Computed properties of CaNi2In2 (C2/m)

The starting structure is a calculated one from the Alexandria database (agm005937132).

Method
Structure relaxed by r2SCAN in our DFT code. Also run on that structure: the hybrid HSE06 (our DFT code). Relaxed separately: PBEsol (our DFT code) and the machine-learned potential PET-OMat-S.

Computing times, on virtual CPUs of a shared AMD EPYC server
Method | k-points | One run
r2SCAN (our DFT code) | 10×10×8 | 2.1 min on 1 CPU
r2SCAN (VASP) | 10×10×8 | not given
PBEsol (our DFT code) | 10×10×8 | 87 s on 1 CPU
TM (VASP) | 10×10×8 | not given
r2SCAN+rVV10 (our DFT code) | 10×10×8 | 82 s on 1 CPU
HSE06 (our DFT code) | 10×10×8 | 3.6 min on 8 CPUs
HSE12s (our DFT code) | 10×10×8 | 3.7 min on 8 CPUs
PET-OMat-S | n/a | under 1 s on 1 CPU
One run is the wall time to compute the 5-atom cell from scratch, at fixed geometry with those k-points, plus any analysis of its bands, orbitals and charges, which differs between methods.

The properties listed below are for a state with no moment on Ni. HSE06 tends to make a metal's bands too wide and its moments too large, so a GGA is often nearer to measurement. The density of states is a broadened average over interpolated bands, and can be 20% or more from the value at the Fermi level itself.

Properties
Property | r2SCAN | HSE06 | PBEsol | PET-OMat-S
Formation energy (eV/atom) | −0.291 | n/a | −0.272 | −0.273
Volume per atom (Å³) | 20.04 | n/a | 19.59 | 20.51
Bulk modulus (GPa) | n/a | n/a | 73 | 65
Density of states at E_F (states/eV per atom) | 0.61 | 0.42 | 0.63 | n/a
Shear modulus (GPa) | n/a | n/a | 27 | 24
Debye temperature from elasticity (K) | n/a | n/a | 250 | 239
Highest phonon at Γ (cm⁻¹) | n/a | n/a | 248 | 232

It has no band gap in r2SCAN. It has none in HSE06 or HSE12s either.

Stability
At 0 K, PBEsol finds no imaginary vibration at the zone centre.

Structure
Monoclinic, C2/m (No. 12), with a = 10.259 Å, b = 4.020 Å, c = 5.002 Å, β = 103.7°
Ca 2a (0, 0, 0)
Ni 4i (0.7346, 0, 0.117)
In 4i (0.3485, 0, 0.421)